SnWSe4 (P-3m1)

This crystal was modelled from SnMoS4 (P-3m1; itself made from SnS2 by substitution) by replacing S by Se, then replacing Mo by W.

How was it computed?
Structure relaxed by rev-vdW-DF2 in the program VASP.

Computing times, on virtual CPUs of a shared server
Method | k-points | One run
rev-vdW-DF2 (VASP) | 13×13×3 | 1.7 min on 6 CPUs
One run is the wall time to compute the 6-atom cell from scratch, at fixed geometry with those k-points, plus any analysis of its bands, orbitals and charges, which differs between methods.

A machine-learned potential finds that this structure, once disturbed, distorts and gains at least 88 meV per atom. The density of states is a broadened average over interpolated bands, and can be 20% or more from the value at the Fermi level itself. A review of the runs doubts the density of states, as the average over energy may be far from the value at the Fermi level itself, and can even change the other way.

Where are the atoms?
The crystal is trigonal (P-3m1). Its primitive cell in extended XYZ format, in Å:
6
Lattice="3.6322 0 0 -1.8161 3.1456 0 0 0 12.2584" pbc="T T T"
Se 0 2.097 1.677
Se 1.816 1.049 4.594
Se 0 2.097 7.664
Se 1.816 1.049 10.582
W 0 0 6.129
Sn 0 0 0

What does the calculation predict?
Property | rev-vdW-DF2
Formation energy (eV/atom) | −0.215
Volume per atom (Å³) | 23.34
Density of states at E_F (states/eV per atom) | 0.29

It has no band gap in rev-vdW-DF2, and the states at the Fermi level are mainly W d and Se p.